Relaxed structures: BeCd3S4

In BeCd3S4, every Cd atom was replaced by Hg or Pb. Each began in the structure of BeCd3S4, and the atoms and the lattice relaxed within its symmetry.

BeCd3S4 (P-43m), relaxed in r2SCAN (VASP):
{"group": "P-43m", "cell": {"a": 5.62}, "sites": [["Be", "1a", 0, 0, 0], ["Cd", "3c", 0, 0.5, 0.5], ["S", "4e", 0.2214, 0.2214, 0.2214]]}

BeCd3S4 (P-43m), relaxed in PBEsol (VASP):
{"group": "P-43m", "cell": {"a": 5.574}, "sites": [["Be", "1a", 0, 0, 0], ["Cd", "3c", 0, 0.5, 0.5], ["S", "4e", 0.2215, 0.2215, 0.2215]]}

BeCd3S4 (P-43m), relaxed in LDA (GPAW):
{"group": "P-43m", "cell": {"a": 5.505}, "sites": [["Be", "1a", 0, 0, 0], ["Cd", "3c", 0, 0.5, 0.5], ["S", "4e", 0.2224, 0.2224, 0.2224]]}

BeCd3S4 (P-43m), relaxed in vdW-DF2 (VASP):
{"group": "P-43m", "cell": {"a": 5.775}, "sites": [["Be", "1a", 0, 0, 0], ["Cd", "3c", 0, 0.5, 0.5], ["S", "4e", 0.2186, 0.2186, 0.2186]]}

BeCd3S4 (P-43m), relaxed in TPSS (VASP):
{"group": "P-43m", "cell": {"a": 5.657}, "sites": [["Be", "1a", 0, 0, 0], ["Cd", "3c", 0, 0.5, 0.5], ["S", "4e", 0.2207, 0.2207, 0.2207]]}

BeCd3S4 (P-43m), relaxed in TPSSh (VASP):
{"group": "P-43m", "cell": {"a": 5.642}, "sites": [["Be", "1a", 0, 0, 0], ["Cd", "3c", 0, 0.5, 0.5], ["S", "4e", 0.221, 0.221, 0.221]]}

BeHg3S4 (P-43m), relaxed in r2SCAN (VASP):
{"group": "P-43m", "cell": {"a": 5.654}, "sites": [["Be", "1a", 0, 0, 0], ["Hg", "3c", 0, 0.5, 0.5], ["S", "4e", 0.2188, 0.2188, 0.2188]]}

BeHg3S4 (P-43m), relaxed in LDA (GPAW):
{"group": "P-43m", "cell": {"a": 5.554}, "sites": [["Be", "1a", 0, 0, 0], ["Hg", "3c", 0, 0.5, 0.5], ["S", "4e", 0.2194, 0.2194, 0.2194]]}

BeHg3S4 (P-43m), relaxed in vdW-DF2 (VASP):
{"group": "P-43m", "cell": {"a": 5.859}, "sites": [["Be", "1a", 0, 0, 0], ["Hg", "3c", 0, 0.5, 0.5], ["S", "4e", 0.2139, 0.2139, 0.2139]]}

BeHg3S4 (P-43m), relaxed in TPSS (VASP):
{"group": "P-43m", "cell": {"a": 5.705}, "sites": [["Be", "1a", 0, 0, 0], ["Hg", "3c", 0, 0.5, 0.5], ["S", "4e", 0.2177, 0.2177, 0.2177]]}

BeHg3S4 (P-43m), relaxed in TPSSh (VASP):
{"group": "P-43m", "cell": {"a": 5.681}, "sites": [["Be", "1a", 0, 0, 0], ["Hg", "3c", 0, 0.5, 0.5], ["S", "4e", 0.2184, 0.2184, 0.2184]]}

BePb3S4 (P-43m), unstable to distortion according to a learned potential, relaxed in PBEsol (VASP):
{"group": "P-43m", "cell": {"a": 6.078}, "sites": [["Be", "1a", 0, 0, 0], ["Pb", "3c", 0, 0.5, 0.5], ["S", "4e", 0.204, 0.204, 0.204]]}

BePb3S4 (P-43m), unstable to distortion according to a learned potential, relaxed in LDA (GPAW):
{"group": "P-43m", "cell": {"a": 6.013}, "sites": [["Be", "1a", 0, 0, 0], ["Pb", "3c", 0, 0.5, 0.5], ["S", "4e", 0.204, 0.204, 0.204]]}

BePb3S4 (P-43m), unstable to distortion according to a learned potential, relaxed in vdW-DF2 (VASP):
{"group": "P-43m", "cell": {"a": 6.28}, "sites": [["Be", "1a", 0, 0, 0], ["Pb", "3c", 0, 0.5, 0.5], ["S", "4e", 0.2021, 0.2021, 0.2021]]}

BePb3S4 (P-43m), unstable to distortion according to a learned potential, relaxed in TPSS (VASP):
{"group": "P-43m", "cell": {"a": 6.164}, "sites": [["Be", "1a", 0, 0, 0], ["Pb", "3c", 0, 0.5, 0.5], ["S", "4e", 0.2044, 0.2044, 0.2044]]}

BePb3S4 (P-43m), held on the lattice of BeCd3S4, relaxed in r2SCAN (VASP):
{"group": "P-43m", "cell": {"a": 5.62}, "sites": [["Be", "1a", 0, 0, 0], ["Pb", "3c", 0, 0.5, 0.5], ["S", "4e", 0.2009, 0.2009, 0.2009]]}

BePb3S4 (P-43m), held on the lattice of BeCd3S4, relaxed in PBEsol (VASP):
{"group": "P-43m", "cell": {"a": 5.574}, "sites": [["Be", "1a", 0, 0, 0], ["Pb", "3c", 0, 0.5, 0.5], ["S", "4e", 0.2005, 0.2005, 0.2005]]}

BePb3S4 (P-43m), held on the lattice of BeCd3S4, relaxed in LDA (GPAW):
{"group": "P-43m", "cell": {"a": 5.505}, "sites": [["Be", "1a", 0, 0, 0], ["Pb", "3c", 0, 0.5, 0.5], ["S", "4e", 0.2005, 0.2005, 0.2005]]}

BePb3S4 (P-43m), held on the lattice of BeCd3S4, relaxed in vdW-DF2 (VASP):
{"group": "P-43m", "cell": {"a": 5.775}, "sites": [["Be", "1a", 0, 0, 0], ["Pb", "3c", 0, 0.5, 0.5], ["S", "4e", 0.1998, 0.1998, 0.1998]]}

BePb3S4 (P-43m), held on the lattice of BeCd3S4, relaxed in TPSS (VASP):
{"group": "P-43m", "cell": {"a": 5.658}, "sites": [["Be", "1a", 0, 0, 0], ["Pb", "3c", 0, 0.5, 0.5], ["S", "4e", 0.2002, 0.2002, 0.2002]]}
